Relaxed structures: Tl2LiAgBr2Cl2

In Tl2LiAgBr2Cl2, a fraction x of the Br atoms was replaced by I. Every composition used one cell of 8 atoms with 2 of these sites, and the atoms and the lattice relaxed.

Tl2LiAgBr2Cl2 (Pmm2), relaxed in HSE06 (VASP):
{"group": "Pmm2", "cell": {"a": 4.316, "b": 5.413, "c": 10.066}, "sites": [["Ag", "1d", 0.5, 0.5, 0.7962], ["Br", "1a", 0, 0, 0.349], ["Br", "1b", 0, 0.5, 0.6217], ["Cl", "1c", 0.5, 0, 0.7479], ["Cl", "1d", 0.5, 0.5, 0.049], ["Li", "1a", 0, 0, 0.6203], ["Tl", "1a", 0, 0, 0.0286], ["Tl", "1d", 0.5, 0.5, 0.3641]]}

Tl2LiAgBr2Cl2 (Pmm2), relaxed in r2SCAN (VASP):
{"group": "Pmm2", "cell": {"a": 4.185, "b": 5.379, "c": 10.069}, "sites": [["Ag", "1d", 0.5, 0.5, 0.8002], ["Br", "1a", 0, 0, 0.3478], ["Br", "1b", 0, 0.5, 0.6191], ["Cl", "1c", 0.5, 0, 0.7539], ["Cl", "1d", 0.5, 0.5, 0.0507], ["Li", "1a", 0, 0, 0.6192], ["Tl", "1a", 0, 0, 0.0252], ["Tl", "1d", 0.5, 0.5, 0.3608]]}

Tl2LiAgBr2Cl2 (Pmm2), relaxed in vdW-DF-cx (VASP):
{"group": "Pmm2", "cell": {"a": 4.086, "b": 5.344, "c": 10.027}, "sites": [["Ag", "1d", 0.5, 0.5, 0.8028], ["Br", "1a", 0, 0, 0.347], ["Br", "1b", 0, 0.5, 0.6179], ["Cl", "1c", 0.5, 0, 0.7582], ["Cl", "1d", 0.5, 0.5, 0.0518], ["Li", "1a", 0, 0, 0.616], ["Tl", "1a", 0, 0, 0.0234], ["Tl", "1d", 0.5, 0.5, 0.3598]]}

Tl2LiAgBr2Cl2 (Pmm2), relaxed in BEEF-vdW (VASP):
{"group": "Pmm2", "cell": {"a": 4.388, "b": 5.522, "c": 10.238}, "sites": [["Ag", "1d", 0.5, 0.5, 0.7965], ["Br", "1a", 0, 0, 0.3518], ["Br", "1b", 0, 0.5, 0.6216], ["Cl", "1c", 0.5, 0, 0.7402], ["Cl", "1d", 0.5, 0.5, 0.049], ["Li", "1a", 0, 0, 0.6203], ["Tl", "1a", 0, 0, 0.0304], ["Tl", "1d", 0.5, 0.5, 0.3671]]}

Tl2LiAgBr2Cl2 (Pmm2), relaxed in B3PW91 (VASP):
{"group": "Pmm2", "cell": {"a": 4.337, "b": 5.425, "c": 10.11}, "sites": [["Ag", "1d", 0.5, 0.5, 0.7956], ["Br", "1a", 0, 0, 0.3481], ["Br", "1b", 0, 0.5, 0.6214], ["Cl", "1c", 0.5, 0, 0.7496], ["Cl", "1d", 0.5, 0.5, 0.0484], ["Li", "1a", 0, 0, 0.6214], ["Tl", "1a", 0, 0, 0.0292], ["Tl", "1d", 0.5, 0.5, 0.3631]]}

Tl2LiAgBr2Cl2 (Pmm2), relaxed in vdW-DF-C09 (SIESTA):
{"group": "Pmm2", "cell": {"a": 4.032, "b": 5.328, "c": 10.122}, "sites": [["Ag", "1d", 0.5, 0.5, 0.8044], ["Br", "1a", 0, 0, 0.3464], ["Br", "1b", 0, 0.5, 0.6159], ["Cl", "1c", 0.5, 0, 0.7614], ["Cl", "1d", 0.5, 0.5, 0.0531], ["Li", "1a", 0, 0, 0.6143], ["Tl", "1a", 0, 0, 0.0235], ["Tl", "1d", 0.5, 0.5, 0.3579]]}

Tl2LiAgIBrCl2 (Pmm2), unstable to distortion according to a learned potential, relaxed in PBEsol (GPAW):
{"group": "Pmm2", "cell": {"a": 4.243, "b": 5.354, "c": 10.021}, "sites": [["Ag", "1d", 0.5, 0.5, 0.7999], ["Br", "1b", 0, 0.5, 0.627], ["Cl", "1c", 0.5, 0, 0.7576], ["Cl", "1d", 0.5, 0.5, 0.0488], ["I", "1a", 0, 0, 0.3401], ["Li", "1a", 0, 0, 0.6324], ["Tl", "1a", 0, 0, 0.0106], ["Tl", "1d", 0.5, 0.5, 0.3604]]}

Tl2LiAgIBrCl2 (Pmm2), unstable to distortion according to a learned potential, relaxed in r2SCAN (VASP):
{"group": "Pmm2", "cell": {"a": 4.34, "b": 5.441, "c": 10.129}, "sites": [["Ag", "1d", 0.5, 0.5, 0.8012], ["Br", "1b", 0, 0.5, 0.6311], ["Cl", "1c", 0.5, 0, 0.7494], ["Cl", "1d", 0.5, 0.5, 0.0501], ["I", "1a", 0, 0, 0.34], ["Li", "1a", 0, 0, 0.6314], ["Tl", "1a", 0, 0, 0.0087], ["Tl", "1d", 0.5, 0.5, 0.3649]]}

Tl2LiAgIBrCl2 (Pmm2), unstable to distortion according to a learned potential, relaxed in vdW-DF-cx (VASP):
{"group": "Pmm2", "cell": {"a": 4.235, "b": 5.407, "c": 10.069}, "sites": [["Ag", "1d", 0.5, 0.5, 0.8029], ["Br", "1b", 0, 0.5, 0.628], ["Cl", "1c", 0.5, 0, 0.7539], ["Cl", "1d", 0.5, 0.5, 0.0509], ["I", "1a", 0, 0, 0.3398], ["Li", "1a", 0, 0, 0.6291], ["Tl", "1a", 0, 0, 0.0083], ["Tl", "1d", 0.5, 0.5, 0.3639]]}

Tl2LiAgIBrCl2 (Pmm2), unstable to distortion according to a learned potential, relaxed in BEEF-vdW (VASP):
{"group": "Pmm2", "cell": {"a": 4.447, "b": 5.627, "c": 10.401}, "sites": [["Ag", "1d", 0.5, 0.5, 0.7965], ["Br", "1b", 0, 0.5, 0.629], ["Cl", "1c", 0.5, 0, 0.7429], ["Cl", "1d", 0.5, 0.5, 0.0447], ["I", "1a", 0, 0, 0.3462], ["Li", "1a", 0, 0, 0.6364], ["Tl", "1a", 0, 0, 0.0161], ["Tl", "1d", 0.5, 0.5, 0.3652]]}

Tl2LiAgIBrCl2 (Pmm2), unstable to distortion according to a learned potential, relaxed in B3PW91 (VASP):
{"group": "Pmm2", "cell": {"a": 4.42, "b": 5.509, "c": 10.283}, "sites": [["Ag", "1d", 0.5, 0.5, 0.7954], ["Br", "1b", 0, 0.5, 0.6301], ["Cl", "1c", 0.5, 0, 0.7515], ["Cl", "1d", 0.5, 0.5, 0.044], ["I", "1a", 0, 0, 0.3422], ["Li", "1a", 0, 0, 0.6386], ["Tl", "1a", 0, 0, 0.0151], ["Tl", "1d", 0.5, 0.5, 0.36]]}

Tl2LiAgIBrCl2 (Pmm2), unstable to distortion according to a learned potential, relaxed in vdW-DF-C09 (SIESTA):
{"group": "Pmm2", "cell": {"a": 4.2, "b": 5.384, "c": 10.143}, "sites": [["Ag", "1d", 0.5, 0.5, 0.8047], ["Br", "1b", 0, 0.5, 0.626], ["Cl", "1c", 0.5, 0, 0.7562], ["Cl", "1d", 0.5, 0.5, 0.0529], ["I", "1a", 0, 0, 0.3384], ["Li", "1a", 0, 0, 0.6264], ["Tl", "1a", 0, 0, 0.008], ["Tl", "1d", 0.5, 0.5, 0.3642]]}

Tl2LiAgI2Cl2 (Pmm2), unstable to distortion according to a learned potential, relaxed in PBEsol (GPAW):
{"group": "Pmm2", "cell": {"a": 4.215, "b": 5.568, "c": 10.29}, "sites": [["Ag", "1d", 0.5, 0.5, 0.8025], ["Cl", "1c", 0.5, 0, 0.7727], ["Cl", "1d", 0.5, 0.5, 0.0433], ["I", "1a", 0, 0, 0.3374], ["I", "1b", 0, 0.5, 0.6184], ["Li", "1a", 0, 0, 0.6464], ["Tl", "1a", 0, 0, 0.0161], ["Tl", "1d", 0.5, 0.5, 0.3399]]}

Tl2LiAgI2Cl2 (Pmm2), unstable to distortion according to a learned potential, relaxed in r2SCAN (VASP):
{"group": "Pmm2", "cell": {"a": 4.297, "b": 5.603, "c": 10.641}, "sites": [["Ag", "1d", 0.5, 0.5, 0.802], ["Cl", "1c", 0.5, 0, 0.7724], ["Cl", "1d", 0.5, 0.5, 0.04], ["I", "1a", 0, 0, 0.3282], ["I", "1b", 0, 0.5, 0.6191], ["Li", "1a", 0, 0, 0.6616], ["Tl", "1a", 0, 0, 0.0176], ["Tl", "1d", 0.5, 0.5, 0.336]]}

Tl2LiAgI2Cl2 (Pmm2), unstable to distortion according to a learned potential, relaxed in vdW-DF-cx (VASP):
{"group": "Pmm2", "cell": {"a": 4.198, "b": 5.638, "c": 10.317}, "sites": [["Ag", "1d", 0.5, 0.5, 0.8057], ["Cl", "1c", 0.5, 0, 0.7687], ["Cl", "1d", 0.5, 0.5, 0.046], ["I", "1a", 0, 0, 0.3399], ["I", "1b", 0, 0.5, 0.6206], ["Li", "1a", 0, 0, 0.6386], ["Tl", "1a", 0, 0, 0.0136], ["Tl", "1d", 0.5, 0.5, 0.3437]]}

Tl2LiAgI2Cl2 (Pmm2), unstable to distortion according to a learned potential, relaxed in BEEF-vdW (VASP):
{"group": "Pmm2", "cell": {"a": 4.431, "b": 5.819, "c": 10.733}, "sites": [["Ag", "1d", 0.5, 0.5, 0.8006], ["Cl", "1c", 0.5, 0, 0.7591], ["Cl", "1d", 0.5, 0.5, 0.0404], ["I", "1a", 0, 0, 0.3368], ["I", "1b", 0, 0.5, 0.6223], ["Li", "1a", 0, 0, 0.6548], ["Tl", "1a", 0, 0, 0.0201], ["Tl", "1d", 0.5, 0.5, 0.3427]]}

Tl2LiAgI2Cl2 (Pmm2), unstable to distortion according to a learned potential, relaxed in vdW-DF-C09 (SIESTA):
{"group": "Pmm2", "cell": {"a": 4.156, "b": 5.596, "c": 10.437}, "sites": [["Ag", "1d", 0.5, 0.5, 0.8081], ["Cl", "1c", 0.5, 0, 0.7721], ["Cl", "1d", 0.5, 0.5, 0.0476], ["I", "1a", 0, 0, 0.3389], ["I", "1b", 0, 0.5, 0.6177], ["Li", "1a", 0, 0, 0.6364], ["Tl", "1a", 0, 0, 0.0141], ["Tl", "1d", 0.5, 0.5, 0.3419]]}
